Relaxed structures: Sn6SiO8

In Sn6SiO8, every Sn atom was replaced by Ge or Pb. Each began in the structure of Sn6SiO8, and the atoms and the lattice relaxed within its symmetry.

Sn6SiO8 (F-43m), relaxed in WC (GPAW):
{"group": "F-43m", "cell": {"a": 10.279}, "sites": [["O", "16e", 0.1057, 0.1057, 0.1057], ["O", "16e", 0.1566, 0.1566, 0.8434], ["Si", "4d", 0.25, 0.25, 0.75], ["Sn", "24f", 0, 0, 0.2432]]}

Ge6SiO8 (F-43m), unstable to distortion according to a learned potential, relaxed in WC (GPAW):
{"group": "F-43m", "cell": {"a": 9.828}, "sites": [["Ge", "24f", 0, 0, 0.234], ["O", "16e", 0.1034, 0.1034, 0.1034], ["O", "16e", 0.1529, 0.1529, 0.8471], ["Si", "4d", 0.25, 0.25, 0.75]]}

Pb6SiO8 (F-43m), unstable to distortion according to a learned potential, relaxed in WC (GPAW):
{"group": "F-43m", "cell": {"a": 10.564}, "sites": [["O", "16e", 0.109, 0.109, 0.109], ["O", "16e", 0.159, 0.159, 0.841], ["Pb", "24f", 0, 0, 0.2453], ["Si", "4d", 0.25, 0.25, 0.75]]}

Pb6SiO8 (F-43m), held on the lattice of Sn6SiO8, relaxed in WC (GPAW):
{"group": "F-43m", "cell": {"a": 10.28}, "sites": [["O", "16e", 0.1131, 0.1131, 0.1131], ["O", "16e", 0.1574, 0.1574, 0.8426], ["Pb", "24f", 0, 0, 0.2507], ["Si", "4d", 0.25, 0.25, 0.75]]}
